Relaxed structures: AgCuBr2

In AgCuBr2, one Ag atom in 7 was replaced by Mn or Hg. All runs used one cell of 28 atoms, in which the atoms and the lattice relaxed.

AgCuBr2 (R3m), relaxed in PBE (Quantum ESPRESSO):
{"group": "R3m", "cell": {"a": 4.173, "c": 21.441}, "sites": [["Ag", "3a", 0, 0, 0.6189], ["Br", "3a", 0, 0, 0.0112], ["Br", "3a", 0, 0, 0.4939], ["Cu", "3a", 0, 0, 0.1261]]}

Mn substituting for Ag in AgCuBr2 (R3m), 1 in 7, spin-polarized, relaxed in PBE (Quantum ESPRESSO):
{"group": "R3", "cell": {"a": 11.046, "c": 21.412}, "sites": [["Ag", "9b", 0.0468, 0.2267, 0.569], ["Ag", "9b", 0.1351, 0.7037, 0.9041], ["Br", "3a", 0, 0, 0.2951], ["Br", "3a", 0, 0, 0.7906], ["Br", "9b", 0.0418, 0.2367, 0.444], ["Br", "9b", 0.0442, 0.2281, 0.9583], ["Br", "9b", 0.1439, 0.7153, 0.7784], ["Br", "9b", 0.1463, 0.7153, 0.3008], ["Cu", "3a", 0, 0, 0.4107], ["Cu", "9b", 0.048, 0.2343, 0.0765], ["Cu", "9b", 0.143, 0.7174, 0.4165], ["Mn", "3a", 0, 0, 0.9109]]}

Hg substituting for Ag in AgCuBr2 (R3m), 1 in 7, spin-polarized, relaxed in PBE (Quantum ESPRESSO):
28
Lattice="-2.1583 5.9791 -7.1229 -6.2212 1.2516 7.0972 4.2738 4.8908 7.2211" pbc="T T T"
Cu 0.043 7.212 -2.774
Cu -4.14 7.352 -2.589
Cu -1.925 3.666 -2.536
Br 0.071 7.206 -0.34
Br -1.958 3.586 -0.087
Br -4.27 7.336 -0.134
Br 1.776 10.673 -0.062
Ag -6.48 6.096 0.877
Ag -2.088 6.062 0.944
Ag 0.143 2.102 1.031
Hg -1.42 8.833 1.713
Br -6.14 6.055 3.605
Br -4.152 2.429 3.711
Br 0.098 2.515 3.707
Br -2.053 6.007 3.729
Br 2.22 6.184 3.713
Br -4.163 9.799 3.741
Br 0.348 9.859 4.051
Cu -1.845 8.601 4.31
Cu 0.119 4.966 4.369
Cu -4.105 4.81 4.491
Br 0.159 5.024 6.803
Br -1.958 8.539 6.821
Br -4.156 4.892 6.952
Ag -1.94 3.889 8.122
Ag -4.065 7.395 8.11
Ag 0.071 7.35 8.217
Cu -1.997 6.19 11.776
